Relaxed structures: Ag2Ti2HfS6

The amount of Mg in Ag2Ti2HfS6 was varied, by putting it in place of one Ti atom in cells of 33 and 22 atoms. In each cell the atoms and the lattice relaxed.

Mg substituting for Ti in Ag2Ti2HfS6 (P-31m), 16.7% Mg, relaxed in r2SCAN (VASP):
{"group": "R32", "cell": {"a": 10.676, "c": 19.429}, "sites": [["Ag", "3b", 0, 0, 0.5], ["Ag", "6c", 0, 0, 0.1645], ["Ag", "9e", 0, 0.3274, 0.5], ["Hf", "9d", 0, 0.6692, 0], ["Mg", "3a", 0, 0, 0], ["S", "18f", 0.1051, 0.5484, 0.7415], ["S", "18f", 0.1081, 0.2204, 0.7407], ["S", "18f", 0.1096, 0.2202, 0.4063], ["Ti", "6c", 0, 0, 0.3324], ["Ti", "9d", 0, 0.3349, 0]]}

Mg substituting for Ti in Ag2Ti2HfS6 (P-31m), 16.7% Mg, relaxed in PBEsol (VASP):
{"group": "R32", "cell": {"a": 10.532, "c": 19.044}, "sites": [["Ag", "3a", 0, 0, 0], ["Ag", "6c", 0, 0, 0.3352], ["Ag", "9d", 0, 0.327, 0], ["Hf", "9e", 0, 0.6684, 0.5], ["Mg", "3b", 0, 0, 0.5], ["S", "18f", 0.1048, 0.5482, 0.2435], ["S", "18f", 0.1078, 0.2203, 0.2426], ["S", "18f", 0.1095, 0.2196, 0.9082], ["Ti", "6c", 0, 0, 0.1676], ["Ti", "9e", 0, 0.336, 0.5]]}

Mg substituting for Ti in Ag2Ti2HfS6 (P-31m), 25% Mg, relaxed in r2SCAN (VASP):
{"group": "P312", "cell": {"a": 6.19, "c": 12.901}, "sites": [["Ag", "2h", "1/3", "2/3", 0.2452], ["Ag", "2i", "2/3", "1/3", 0.2524], ["Hf", "1a", 0, 0, 0], ["Hf", "1b", 0, 0, 0.5], ["Mg", "1c", "1/3", "2/3", 0], ["S", "6l", 0.0017, 0.3385, 0.3893], ["S", "6l", 0.3401, 0.0126, 0.8887], ["Ti", "1d", "1/3", "2/3", 0.5], ["Ti", "1e", "2/3", "1/3", 0], ["Ti", "1f", "2/3", "1/3", 0.5]]}

Mg substituting for Ti in Ag2Ti2HfS6 (P-31m), 25% Mg, relaxed in PBEsol (VASP):
{"group": "P312", "cell": {"a": 6.112, "c": 12.637}, "sites": [["Ag", "2h", "1/3", "2/3", 0.2457], ["Ag", "2i", "2/3", "1/3", 0.2528], ["Hf", "1a", 0, 0, 0], ["Hf", "1b", 0, 0, 0.5], ["Mg", "1c", "1/3", "2/3", 0], ["S", "6l", 0.0019, 0.3389, 0.3865], ["S", "6l", 0.3398, 0.0125, 0.8855], ["Ti", "1d", "1/3", "2/3", 0.5], ["Ti", "1e", "2/3", "1/3", 0], ["Ti", "1f", "2/3", "1/3", 0.5]]}
